Relaxed structures: Pd8Al

In Pd8Al, every Al atom was replaced by Cd or Tl. Each began in the structure of Pd8Al, and the atoms and the lattice relaxed within its symmetry.

Pd8Cd (I4/mmm), relaxed in PBEsol (VASP):
{"group": "I4/mmm", "cell": {"a": 8.307, "c": 3.897}, "sites": [["Cd", "2a", 0, 0, 0], ["Pd", "8h", 0.1685, 0.1685, 0.5], ["Pd", "8i", 0, 0.3352, 0]]}

Pd8Tl (I4/mmm), relaxed in PBEsol (VASP):
{"group": "I4/mmm", "cell": {"a": 8.354, "c": 3.919}, "sites": [["Pd", "8h", 0.1696, 0.1696, 0.5], ["Pd", "8i", 0, 0.3367, 0], ["Tl", "2a", 0, 0, 0]]}

Pd8Tl (I4/mmm), held on the lattice of Pd8Al, relaxed in r2SCAN (VASP):
{"group": "I4/mmm", "cell": {"a": 8.28, "c": 3.874}, "sites": [["Pd", "8h", 0.1692, 0.1692, 0.5], ["Pd", "8i", 0, 0.3363, 0], ["Tl", "2a", 0, 0, 0]]}

Pd8Tl (I4/mmm), held on the lattice of Pd8Al, relaxed in PBEsol (VASP):
{"group": "I4/mmm", "cell": {"a": 8.198, "c": 3.851}, "sites": [["Pd", "8h", 0.1694, 0.1694, 0.5], ["Pd", "8i", 0, 0.3365, 0], ["Tl", "2a", 0, 0, 0]]}
